Crystal record: Rb3Ag3Bi2 (P-6m2)

This crystal was derived from K3Na3Bi2 (P-6m2; itself made from Na3Bi by substitution) by replacing Na by Ag, then replacing K by Rb.

Method
Structure relaxed by r2SCAN in our DFT code. Relaxed separately: PBEsol (VASP), the machine-learned potential PET-OMAD-S and PBE (our DFT code).

Computing times, on virtual CPUs of a shared Intel Xeon (Granite Rapids) server
Method | k-points | One run
r2SCAN (our DFT code) | 8×8×4 | 2.4 min on 2 CPUs
r2SCAN (VASP) | 8×8×4 | not given
PBEsol (VASP) | 8×8×4 | not given
PBE (our DFT code) | 8×8×4 | 93 s on 1 CPU
LAK (VASP) | 8×8×4 | not given
HSE06 (our DFT code) | 5×5×2 | 3.2 min on 2 CPUs
PET-OMAD-S | n/a | under 1 s on 1 CPU
One run is the wall time to compute the 8-atom cell from scratch, at fixed geometry with those k-points, plus any analysis of its bands, orbitals and charges, which differs between methods.

A machine-learned potential finds that this structure, once disturbed, distorts and gains at least 228 meV per atom.

Structure
data_Rb3Ag3Bi2
_symmetry_space_group_name_H-M 'P-6m2'
_symmetry_Int_Tables_number 187
_cell_length_a 5.617
_cell_length_b 5.617
_cell_length_c 10.506
_cell_angle_alpha 90
_cell_angle_beta 90
_cell_angle_gamma 120
loop_
_atom_site_label
_atom_site_fract_x
_atom_site_fract_y
_atom_site_fract_z
Ag1 0.3333 0.6667 0.3708
Ag2 0 0 0
Rb1 0.6667 0.3333 0.168
Rb2 0 0 0.5
Bi1 0.6667 0.3333 0.5
Bi2 0.3333 0.6667 0

Stability
At 0 K, PET-OMAD-S finds it unstable against strain. In r2SCAN it is unstable against its elements.

Properties
Formation energy (eV/atom): r2SCAN gives 0.063, PBEsol gives 0.151, PET-OMAD-S gives 0.145, PBE gives 0.079
Volume per atom (Å³): r2SCAN gives 35.88, PBEsol gives 34.25, PET-OMAD-S gives 34.00, PBE gives 37.81

It has no band gap in r2SCAN.